Relaxed structures: SnSiGe2

Biaxial strain was applied to SnSiGe2 in the (001) plane. Positive strain is tensile. Indices refer to the conventional cell of the ordered crystal (C2/m). The atoms and the rest of the lattice relaxed, so that the only stress is the imposed one.

SnSiGe2 (C2/m), -2% biaxial strain in the (001) plane, relaxed in PBE (Quantum ESPRESSO):
{"group": "C2/m", "cell": {"a": 13.603, "b": 4.078, "c": 7.306, "beta": 99.18}, "sites": [["Ge", "4i", 0.0912, 0, 0.0148], ["Ge", "4i", 0.0917, 0.5, 0.5415], ["Si", "4i", 0.1443, 0, 0.7155], ["Sn", "4i", 0.1625, 0.5, 0.2204]]}

SnSiGe2 (C2/m), -1% biaxial strain in the (001) plane, relaxed in PBE (Quantum ESPRESSO):
{"group": "C2/m", "cell": {"a": 13.741, "b": 4.12, "c": 7.26, "beta": 99.51}, "sites": [["Ge", "4i", 0.091, 0, 0.0157], ["Ge", "4i", 0.0914, 0.5, 0.5418], ["Si", "4i", 0.1447, 0, 0.7155], ["Sn", "4i", 0.1628, 0.5, 0.2198]]}

SnSiGe2 (C2/m), +1% biaxial strain in the (001) plane, relaxed in PBE (Quantum ESPRESSO):
{"group": "C2/m", "cell": {"a": 14.019, "b": 4.203, "c": 7.188, "beta": 100.3}, "sites": [["Ge", "4i", 0.0905, 0, 0.0174], ["Ge", "4i", 0.091, 0.5, 0.5424], ["Si", "4i", 0.145, 0, 0.7158], ["Sn", "4i", 0.1633, 0.5, 0.2195]]}

SnSiGe2 (C2/m), +2% biaxial strain in the (001) plane, relaxed in PBE (Quantum ESPRESSO):
{"group": "C2/m", "cell": {"a": 14.158, "b": 4.244, "c": 7.155, "beta": 100.67}, "sites": [["Ge", "4i", 0.0903, 0, 0.0181], ["Ge", "4i", 0.0907, 0.5, 0.5426], ["Si", "4i", 0.1452, 0, 0.7157], ["Sn", "4i", 0.1634, 0.5, 0.2192]]}

SnSiGe2 (C2/m), +2% biaxial strain in the (001) plane, other dimensions held, relaxed in PBE (Quantum ESPRESSO):
{"group": "C2/m", "cell": {"a": 14.158, "b": 4.244, "c": 7.227, "beta": 100.1}, "sites": [["Ge", "4i", 0.0905, 0, 0.0176], ["Ge", "4i", 0.0909, 0.5, 0.5424], ["Si", "4i", 0.1452, 0, 0.7158], ["Sn", "4i", 0.1633, 0.5, 0.2189]]}
